Relaxed structures: HfZrTiS6

A uniaxial stress strained HfZrTiS6 along [010]. Positive strain is tensile. Indices refer to the conventional cell of the ordered crystal (Cm). The atoms and the rest of the lattice relaxed, so that the only stress is the imposed one.

HfZrTiS6 (Cm), -2.4% uniaxial strain along [010], relaxed in r2SCAN+D3(BJ):
{"group": "Cm", "cell": {"a": 13.27, "b": 3.491, "c": 8.494, "beta": 105.09}, "sites": [["Hf", "2a", 0.4989, 0.5, 0.9941], ["S", "2a", 0.0247, 0, 0.3029], ["S", "2a", 0.1393, 0.5, 0.026], ["S", "2a", 0.2026, 0.5, 0.6474], ["S", "2a", 0.3096, 0, 0.3731], ["S", "2a", 0.3588, 0, 0.9621], ["S", "2a", 0.4649, 0.5, 0.6882], ["Ti", "2a", 0.3337, 0, 0.6674], ["Zr", "2a", 0.1675, 0.5, 0.3388]]}

HfZrTiS6 (Cm), -2.4% uniaxial strain along [010], relaxed in rVV10:
{"group": "Cm", "cell": {"a": 13.295, "b": 3.527, "c": 8.539, "beta": 104.54}, "sites": [["Hf", "2a", 0.499, 0.5, 0.994], ["S", "2a", 0.0239, 0, 0.3043], ["S", "2a", 0.1405, 0.5, 0.0253], ["S", "2a", 0.2014, 0.5, 0.6483], ["S", "2a", 0.3105, 0, 0.3717], ["S", "2a", 0.3577, 0, 0.9632], ["S", "2a", 0.466, 0.5, 0.687], ["Ti", "2a", 0.3336, 0, 0.6672], ["Zr", "2a", 0.1675, 0.5, 0.3392]]}

HfZrTiS6 (Cm), -1.2% uniaxial strain along [010], relaxed in r2SCAN+D3(BJ):
{"group": "Cm", "cell": {"a": 13.222, "b": 3.534, "c": 8.495, "beta": 105.18}, "sites": [["Hf", "2a", 0.4991, 0.5, 0.9939], ["S", "2a", 0.025, 0, 0.3026], ["S", "2a", 0.1391, 0.5, 0.0264], ["S", "2a", 0.2028, 0.5, 0.6472], ["S", "2a", 0.3091, 0, 0.3734], ["S", "2a", 0.3592, 0, 0.9618], ["S", "2a", 0.4647, 0.5, 0.6884], ["Ti", "2a", 0.3336, 0, 0.6674], ["Zr", "2a", 0.1673, 0.5, 0.339]]}

HfZrTiS6 (Cm), -1.2% uniaxial strain along [010], relaxed in rVV10:
{"group": "Cm", "cell": {"a": 13.237, "b": 3.57, "c": 8.536, "beta": 104.59}, "sites": [["Hf", "2a", 0.4992, 0.5, 0.9938], ["S", "2a", 0.024, 0, 0.304], ["S", "2a", 0.1404, 0.5, 0.0256], ["S", "2a", 0.2015, 0.5, 0.6482], ["S", "2a", 0.3101, 0, 0.3719], ["S", "2a", 0.358, 0, 0.9628], ["S", "2a", 0.4659, 0.5, 0.687], ["Ti", "2a", 0.3336, 0, 0.6672], ["Zr", "2a", 0.1673, 0.5, 0.3395]]}

HfZrTiS6 (Cm), +1.2% uniaxial strain along [010], relaxed in r2SCAN+D3(BJ):
{"group": "Cm", "cell": {"a": 13.116, "b": 3.62, "c": 8.496, "beta": 105.35}, "sites": [["Hf", "2a", 0.4994, 0.5, 0.9936], ["S", "2a", 0.0252, 0, 0.3018], ["S", "2a", 0.1388, 0.5, 0.0272], ["S", "2a", 0.2031, 0.5, 0.6469], ["S", "2a", 0.3083, 0, 0.3741], ["S", "2a", 0.36, 0, 0.9609], ["S", "2a", 0.4645, 0.5, 0.6887], ["Ti", "2a", 0.3337, 0, 0.6674], ["Zr", "2a", 0.167, 0.5, 0.3395]]}

HfZrTiS6 (Cm), +1.2% uniaxial strain along [010], relaxed in rVV10:
{"group": "Cm", "cell": {"a": 13.126, "b": 3.657, "c": 8.535, "beta": 104.75}, "sites": [["Hf", "2a", 0.4995, 0.5, 0.9933], ["S", "2a", 0.0242, 0, 0.3032], ["S", "2a", 0.1402, 0.5, 0.0264], ["S", "2a", 0.2017, 0.5, 0.6479], ["S", "2a", 0.3093, 0, 0.3727], ["S", "2a", 0.3588, 0, 0.962], ["S", "2a", 0.4657, 0.5, 0.6873], ["Ti", "2a", 0.3336, 0, 0.6671], ["Zr", "2a", 0.167, 0.5, 0.34]]}

HfZrTiS6 (Cm), +2.4% uniaxial strain along [010], relaxed in r2SCAN+D3(BJ):
{"group": "Cm", "cell": {"a": 13.059, "b": 3.663, "c": 8.498, "beta": 105.44}, "sites": [["Hf", "2a", 0.4996, 0.5, 0.9934], ["S", "2a", 0.0253, 0, 0.3013], ["S", "2a", 0.1387, 0.5, 0.0276], ["S", "2a", 0.2032, 0.5, 0.6467], ["S", "2a", 0.3079, 0, 0.3745], ["S", "2a", 0.3603, 0, 0.9605], ["S", "2a", 0.4644, 0.5, 0.6889], ["Ti", "2a", 0.3337, 0, 0.6674], ["Zr", "2a", 0.1668, 0.5, 0.3397]]}

HfZrTiS6 (Cm), +2.4% uniaxial strain along [010], relaxed in rVV10:
{"group": "Cm", "cell": {"a": 13.066, "b": 3.7, "c": 8.534, "beta": 104.83}, "sites": [["Hf", "2a", 0.4997, 0.5, 0.9931], ["S", "2a", 0.0243, 0, 0.3028], ["S", "2a", 0.1401, 0.5, 0.0268], ["S", "2a", 0.2018, 0.5, 0.6478], ["S", "2a", 0.3089, 0, 0.3732], ["S", "2a", 0.3591, 0, 0.9615], ["S", "2a", 0.4657, 0.5, 0.6875], ["Ti", "2a", 0.3336, 0, 0.6671], ["Zr", "2a", 0.1668, 0.5, 0.3402]]}

HfZrTiS6 (Cm), +2.4% uniaxial strain along [010], other dimensions held, relaxed in r2SCAN+D3(BJ):
{"group": "Cm", "cell": {"a": 13.163, "b": 3.663, "c": 8.492, "beta": 105.23}, "sites": [["Hf", "2a", 0.4995, 0.5, 0.9934], ["S", "2a", 0.0265, 0, 0.3022], ["S", "2a", 0.1375, 0.5, 0.0268], ["S", "2a", 0.2043, 0.5, 0.6473], ["S", "2a", 0.307, 0, 0.3738], ["S", "2a", 0.3613, 0, 0.9612], ["S", "2a", 0.4633, 0.5, 0.6883], ["Ti", "2a", 0.3337, 0, 0.6674], ["Zr", "2a", 0.1669, 0.5, 0.3396]]}

HfZrTiS6 (Cm), +2.4% uniaxial strain along [010], other dimensions held, relaxed in rVV10:
{"group": "Cm", "cell": {"a": 13.185, "b": 3.7, "c": 8.536, "beta": 104.68}, "sites": [["Hf", "2a", 0.4996, 0.5, 0.9932], ["S", "2a", 0.0256, 0, 0.3035], ["S", "2a", 0.1388, 0.5, 0.0261], ["S", "2a", 0.203, 0.5, 0.6482], ["S", "2a", 0.3079, 0, 0.3725], ["S", "2a", 0.3601, 0, 0.9621], ["S", "2a", 0.4645, 0.5, 0.687], ["Ti", "2a", 0.3336, 0, 0.6671], ["Zr", "2a", 0.1669, 0.5, 0.3401]]}
